Relaxed structures: GaAlO3

One point defect at a time was put into GaAlO3: O vacancy (site 3 of 6); Ga-on-Al antisite (6-fold site). The perfect cell has 30 atoms. Its lattice was held, and the atoms relaxed.

A neutral O vacancy (site 3 of 6) in GaAlO3 (P1), 30-atom cell, relaxed in PBE (VASP):
29
Lattice="-5.7929 -3.0114 0.0001 4.3301 -1.5057 5.9144 -1.4629 4.517 5.9145" pbc="T T T"
Ga -1.429 0.001 1.035
Al -4.443 -1.508 1.839
O 0.208 -0.001 1.884
O -3.068 0.002 1.996
O -4.297 -1.468 3.849
O 1.48 -1.505 3.865
Ga -2.834 0.002 3.936
Ga -2.831 -3.009 4.049
O -1.596 -1.464 4.082
O -1.58 1.468 4.086
Al -0.007 -1.501 4.904
Al 0.01 1.506 4.903
O 0.038 -3.015 5.848
O -5.679 -0.002 5.873
O 0.027 0.005 5.862
O 2.796 0.086 5.978
O -2.978 2.925 5.983
Ga -2.901 -1.263 6.914
Ga -2.907 1.264 6.92
O -1.24 -1.496 7.785
Al -0.091 0.012 7.772
O -1.253 1.499 7.809
Al -0.109 3.003 7.808
O -4.55 1.506 7.973
O 1.254 1.503 7.977
O 0.052 -0.04 9.777
O -3.03 -0.006 9.981
Ga 1.506 1.501 9.969
Al -1.451 -0.006 10.811

A neutral Ga-on-Al antisite (6-fold site) in GaAlO3 (P1), 30-atom cell, relaxed in PBE (VASP):
30
Lattice="-5.7929 -3.0114 0.0001 4.3301 -1.5057 5.9144 -1.4629 4.517 5.9145" pbc="T T T"
Ga -1.454 0.011 1.097
Al -4.419 -1.492 1.864
O 0.179 0.067 1.933
O -3.086 -0.002 2.029
O -4.286 -1.501 3.84
O 1.517 -1.507 3.896
Ga -2.819 -3.004 4.038
O -1.553 -1.499 4.005
Ga -2.83 -0.003 4.046
O -1.566 1.493 4.001
Al -0.004 -1.504 4.896
Al 0.002 1.493 4.856
O -5.775 0.002 5.794
O 0.032 -3.019 5.852
O 0.031 0.005 5.858
O -3.008 -0.008 5.97
O 2.814 0.007 5.956
O -2.952 3.013 5.972
Ga -2.889 -1.51 7.024
Ga -2.909 1.499 7.012
O -1.235 -1.505 7.816
Al -0.083 -0.014 7.782
O -1.276 1.439 7.846
Ga -0.127 3.012 7.772
O 1.272 1.448 7.96
O -4.531 1.565 7.957
O 0.046 -0.003 9.758
O -3.025 0.005 9.888
Ga 1.513 1.502 9.958
Al -1.466 0.011 10.762
